Orthorhombic ZrHfSiGe from first principles

ZrHfSiGe was built from ZrTiSiGe (Pmm2; itself made from TiSi by substitution) by replacing Ti by Hf.

Method
GPAW relaxed the cell in LDA, with GPAW's LDA PAW data sets, plane waves to 550 eV, Gaussian smearing of 0.1 eV. A copy was also relaxed with the machine-learned potential PET-MAD-S 1.6.

Computing times, on virtual CPUs of a shared server
Method | k-points | One run
LDA (GPAW) | 9×5×7 | 3.2 min on 2 CPUs
PET-MAD-S 1.6 | n/a | under 1 s on 1 CPU
One run is the wall time to compute the 8-atom cell from scratch, at fixed geometry with those k-points, plus any analysis of its bands, orbitals and charges, which differs between methods.

A machine-learned potential finds that this structure, once disturbed, distorts and gains at least 258 meV per atom. The density of states is a broadened average over interpolated bands, and can be 20% or more from the value at the Fermi level itself.

Properties
Property | LDA | PET-MAD-S 1.6
Formation energy (eV/atom) | −0.605 | −0.520
Volume per atom (Å³) | 17.52 | 18.39
Density of states at E_F (states/eV per atom) | 0.38 | n/a

It has no band gap in LDA, and the states at the Fermi level are mainly Hf d and Zr d.

Stability
At 0 K, PET-MAD-S 1.6 finds it unstable, with imaginary vibration at the zone centre (down to 102i cm⁻¹).

Structure
data_ZrHfSiGe
_symmetry_space_group_name_H-M 'Pmm2'
_symmetry_Int_Tables_number 25
_cell_length_a 3.866
_cell_length_b 7.476
_cell_length_c 4.849
_cell_angle_alpha 90
_cell_angle_beta 90
_cell_angle_gamma 90
loop_
_atom_site_label
_atom_site_fract_x
_atom_site_fract_y
_atom_site_fract_z
Si1 0 0.2489 0.5599
Hf1 0 0.5 0.0074
Hf2 0.5 0 0.5906
Ge1 0.5 0.2508 0.0426
Zr1 0.5 0.5 0.508
Zr2 0 0 0.095